Relaxed structures: In5P4As

The amount of Sn in In5P4As was varied, by putting it in place of one P atom (site 4 of 4) in cells of 30 and 10 atoms. In each cell the atoms and the lattice relaxed.

Sn substituting for P (site 4 of 4) in In5P4As (R3m), 8.33% Sn, relaxed in PBEsol (VASP):
30
Lattice="-0.0005 -7.3042 -0.015 -6.3254 -3.6526 0.015 2.1698 -1.2527 -17.1963" pbc="T T T"
In -2.161 -8.625 -17.126
In -4.027 -4.979 -17.13
In 0.063 -4.773 -17.126
P -2.099 -8.561 -14.571
P -4.163 -4.901 -14.572
P 0.039 -4.858 -14.571
In -4.194 -9.77 -13.755
In -2.055 -6.118 -13.775
In 0.039 -2.44 -13.755
P -4.194 -9.764 -11.199
P -2.068 -6.11 -11.219
P 0.033 -2.443 -11.199
In -4.178 -7.322 -10.403
In 0.033 -7.323 -10.387
In -2.074 -3.678 -10.403
As -4.167 -7.308 -7.772
As 0.013 -7.312 -7.76
As -2.08 -3.694 -7.772
In -2.081 -8.573 -6.848
In -4.2 -4.88 -6.816
In 0.058 -4.868 -6.848
P -2.088 -8.567 -4.31
P -4.212 -4.873 -4.272
P 0.049 -4.865 -4.31
In -2.065 -6.112 -3.572
In -4.194 -9.751 -3.417
In 0.021 -2.449 -3.417
P -4.22 -9.735 -0.843
Sn -2.119 -6.081 -0.842
P -0.005 -2.435 -0.843

Sn substituting for P (site 4 of 4) in In5P4As (R3m), 25% Sn, spin-polarized, relaxed in PBEsol (VASP):
10
Lattice="-4.2077 0 0 2.1039 -3.644 0 2.1039 1.2147 17.9528" pbc="T T T"
In 0 0 0.404
P 0 0 2.925
In -2.104 -1.215 3.763
P -2.104 -1.215 6.311
In 0 -2.429 7.138
As 0 -2.429 9.765
In 0 0 10.706
P 0 0 13.25
In 2.104 -1.215 14.094
Sn 2.104 -1.215 16.919
